Relaxed structures: Pt2Pd4In

Films of Pt2Pd4In were cut with (001), (100) or (110) faces. Each has the bulk's composition, and bare surfaces. Indices refer to the conventional cell of the ordered crystal (C2/m). The in-plane lattice was held at the bulk's, and all atoms relaxed.

Pt2Pd4In (C2/m), relaxed in PBEsol:
{"group": "C2/m", "cell": {"a": 8.683, "b": 3.936, "c": 6.316, "beta": 98.74}, "sites": [["In", "2a", 0, 0, 0], ["Pd", "4i", 0.0719, 0.5, 0.7098], ["Pd", "4i", 0.2132, 0.5, 0.1449], ["Pt", "4i", 0.1436, 0, 0.4319]]}

The (001) surface of Pt2Pd4In (C2/m), 12.5 Å film, relaxed in r2SCAN:
14
Lattice="4.7915 -0.0038 0 -1.6366 3.6101 0 0 0 24.6358" pbc="T T F"
Pt 1.514 2.862 6.706
Pd 3.899 1.767 7.234
Pd 1.436 0.651 8.225
In 2.268 3.204 9.219
Pd -0.135 2.115 10.061
Pd 2.261 1.025 10.988
Pt 3.039 3.554 11.892
Pt 0.635 2.464 12.744
Pd 3.05 1.383 13.648
Pd 0.655 0.297 14.575
In 1.406 2.813 15.416
Pd 3.874 1.756 16.411
Pd 1.412 0.64 17.402
Pt 2.16 3.155 17.93

The (001) surface of Pt2Pd4In (C2/m), 12.5 Å film, relaxed in PBEsol:
14
Lattice="4.7667 0 0 -1.6253 3.5851 0 0 0 24.6358" pbc="T T F"
Pt 1.481 2.832 6.738
Pd 3.861 1.75 7.286
Pd 1.422 0.645 8.256
In 2.249 3.181 9.24
Pd -0.141 2.097 10.086
Pd 2.241 1.016 11.003
Pt 3.023 3.532 11.897
Pt 0.637 2.45 12.739
Pd 3.044 1.38 13.633
Pd 0.659 0.299 14.55
In 1.411 2.801 15.396
Pd 3.864 1.752 16.38
Pd 1.424 0.646 17.35
Pt 2.179 3.149 17.897

The (100) surface of Pt2Pd4In (C2/m), 8.6 Å film, relaxed in r2SCAN:
14
Lattice="3.9638 0 0 0 6.3767 0 0 0 20.9486" pbc="T T F"
Pd 0 4.924 6.571
Pt 1.982 3.156 7.211
Pd 0 1.348 7.656
In 1.982 5.761 8.241
Pd 0 3.802 9.006
Pt 1.982 1.859 9.564
Pd 0 6.348 10.136
Pd 1.982 4.407 10.813
Pt 0 2.519 11.385
Pd 1.982 0.576 11.943
In 0 4.994 12.707
Pd 1.982 3.03 13.293
Pt 0 1.222 13.738
Pd 1.982 5.831 14.377

The (100) surface of Pt2Pd4In (C2/m), 8.6 Å film, relaxed in PBEsol:
14
Lattice="3.9363 0 0 0 6.3159 0 0 0 20.9486" pbc="T T F"
Pd 0 4.848 6.583
Pt 1.968 3.11 7.221
Pd 0 1.322 7.676
In 1.968 5.705 8.24
Pd 0 3.754 9.008
Pt 1.968 1.842 9.569
Pd 0 6.284 10.143
Pd 1.968 4.368 10.806
Pt 0 2.494 11.38
Pd 1.968 0.583 11.94
In 0 4.947 12.709
Pd 1.968 3.015 13.273
Pt 0 1.227 13.727
Pd 1.968 5.804 14.365

The (110) surface of Pt2Pd4In (C2/m), 10.7 Å film, relaxed in r2SCAN:
21
Lattice="6.3767 -0.0148 0 -0.6772 4.7434 0 0 0 23.2191" pbc="T T F"
Pd 1.94 0.277 6.593
Pd 5.033 3.878 7.061
Pt 2.553 2.793 7.551
In -0.015 1.674 7.875
Pt 3.82 0.56 8.468
Pd 0.631 4.123 9.071
Pd 4.419 3.021 9.566
Pd 1.917 1.881 10.099
Pd 5.742 0.795 10.535
Pt 2.55 4.42 11.108
In -0.008 3.297 11.61
Pt 3.811 2.159 12.111
Pd 1.296 1.041 12.684
Pd 4.444 4.698 13.12
Pd 1.942 3.558 13.654
Pd 5.731 2.456 14.148
Pt 3.219 1.276 14.751
In 0.677 0.176 15.344
Pt 3.808 3.786 15.668
Pd 1.329 2.701 16.158
Pd 5.098 1.559 16.626

The (110) surface of Pt2Pd4In (C2/m), 10.7 Å film, relaxed in PBEsol:
21
Lattice="6.3159 -0.0001 0 -0.6599 4.7208 0 0 0 23.2191" pbc="T T F"
Pd 1.932 0.28 6.631
Pd 4.997 3.904 7.096
Pt 2.548 2.795 7.575
In -0.011 1.687 7.892
Pt 3.785 0.571 8.503
Pd 0.638 4.117 9.09
Pd 4.384 3.025 9.581
Pd 1.909 1.878 10.103
Pd 5.689 0.808 10.546
Pt 2.54 4.406 11.109
In 0 3.282 11.61
Pt 3.776 2.158 12.11
Pd 1.286 1.035 12.673
Pd 4.407 4.686 13.116
Pd 1.932 3.539 13.639
Pd 5.678 2.448 14.129
Pt 3.191 1.273 14.716
In 0.67 0.156 15.327
Pt 3.768 3.769 15.644
Pd 1.319 2.661 16.123
Pd 5.044 1.564 16.589
